Computed properties of PdCuHg2Pb2 (C2)

PdCuHg2Pb2 was modelled from PdCuHg2Ge2 (C2; itself made from Al2Cu by substitution) by replacing Ge by Pb.

Method
We optimised the atoms and lattice with plane-wave LDA in VASP, keeping the symmetry. For comparison we relaxed it with the machine-learned potential PET-OMat-S.

Computing times, on virtual CPUs of a shared server
Method | k-points | One run
LDA (VASP) | 8×8×8 | 5 min on 1 CPU
r2SCAN (VASP) | 8×8×8 | 3.4 min on 16 CPUs
PET-OMat-S | n/a | under 1 s on 1 CPU
One run is the wall time to compute the 6-atom cell from scratch, at fixed geometry with those k-points, plus any analysis of its bands, orbitals and charges, which differs between methods.

The density of states is a broadened average over interpolated bands, and can be 20% or more from the value at the Fermi level itself.

Structure
The crystal is monoclinic (C2). Its primitive cell in fractional coordinates:
a, b, c = 5.401, 5.401, 5.36 Å; α, β, γ = 118.63°, 118.63°, 75.77°
Cu 0.0141 0.9859 0
Pb 0.8089 0.502 0.4062
Pb 0.498 0.1911 0.5938
Pd 0.0101 0.9899 0.5
Hg 0.5071 0.8381 0.9265
Hg 0.1619 0.4929 0.0735

Properties
Property | Method and value
Formation energy (eV/atom) | LDA gives −0.062, PET-OMat-S gives −0.017
Volume per atom (Å³) | LDA gives 20.07, PET-OMat-S gives 22.35
Bulk modulus (GPa) | PET-OMat-S gives 58
Density of states at E_F (states/eV per atom) | LDA gives 0.45

It has no band gap in LDA.

Stability
At 0 K, PET-OMat-S finds no imaginary vibration in a supercell of 48 atoms.